Relaxed structures: TaMn2

Films of TaMn2 with (10-10) faces were cut to different thicknesses. Each has the bulk's composition, and bare surfaces. The in-plane lattice was held at the bulk's, and all atoms relaxed.

The (10-10) surface of TaMn2 (P63/mmc), 4.1 Å film, relaxed in PBEsol (doubtful):
12
Lattice="7.7916 0 0 0 4.7471 0 0 0 15.8275" pbc="T T F"
Ta 4.388 0 6.65
Ta 7.299 0 6.65
Mn 5.844 2.374 6.767
Mn 1.948 1.037 7.185
Mn 1.948 3.711 7.185
Mn 0 2.374 7.914
Mn 3.896 2.374 7.914
Mn 5.844 1.037 8.643
Mn 5.844 3.711 8.643
Mn 1.948 2.374 9.06
Ta 0.492 0 9.178
Ta 3.403 0 9.178

The (10-10) surface of TaMn2 (P63/mmc), 8.2 Å film, relaxed in PBEsol (doubtful):
24
Lattice="7.7916 0 0 0 4.7471 0 0 0 19.9386" pbc="T T F"
Ta 4.388 0 6.672
Ta 7.3 0 6.672
Mn 5.844 2.374 6.697
Mn 1.948 1.057 7.263
Mn 1.948 3.691 7.263
Mn 0.023 2.374 7.746
Mn 3.873 2.374 7.746
Mn 5.844 1.133 8.639
Mn 5.844 3.614 8.639
Ta 0.495 0 9.334
Ta 3.401 0 9.334
Mn 1.948 2.374 9.274
Ta 4.391 2.374 10.605
Ta 7.297 2.374 10.605
Mn 5.844 0 10.665
Mn 1.948 1.24 11.299
Mn 1.948 3.507 11.299
Mn 3.919 0 12.192
Mn 7.769 0 12.192
Mn 5.844 1.317 12.675
Mn 5.844 3.43 12.675
Mn 1.948 0 13.242
Ta 0.492 2.374 13.267
Ta 3.404 2.374 13.267

The (10-10) surface of TaMn2 (P63/mmc), 12.3 Å film, relaxed in PBEsol (doubtful):
36
Lattice="7.7916 0 0 0 4.7471 0 0 0 24.0497" pbc="T T F"
Ta 4.398 0 6.664
Ta 7.289 0 6.664
Mn 5.844 2.374 6.697
Mn 1.948 1.074 7.259
Mn 1.948 3.673 7.259
Mn 0.023 2.374 7.743
Mn 3.873 2.374 7.743
Mn 5.844 1.142 8.653
Mn 5.844 3.605 8.653
Ta 0.49 0 9.305
Ta 3.405 0 9.305
Mn 1.948 2.374 9.317
Ta 4.394 2.374 10.631
Ta 7.293 2.374 10.631
Mn 5.844 0 10.668
Mn 1.948 1.242 11.316
Mn 1.948 3.505 11.316
Mn 0 0 12.025
Mn 3.896 0 12.025
Mn 5.844 1.242 12.733
Mn 5.844 3.505 12.733
Mn 1.948 0 13.382
Ta 0.498 2.374 13.418
Ta 3.397 2.374 13.418
Ta 4.386 0 14.745
Ta 7.301 0 14.745
Mn 5.844 2.374 14.732
Mn 1.948 1.142 15.397
Mn 1.948 3.605 15.397
Mn 3.919 2.374 16.306
Mn 7.768 2.374 16.306
Mn 5.844 1.074 16.79
Mn 5.844 3.673 16.79
Ta 0.502 0 17.386
Ta 3.394 0 17.386
Mn 1.948 2.374 17.353
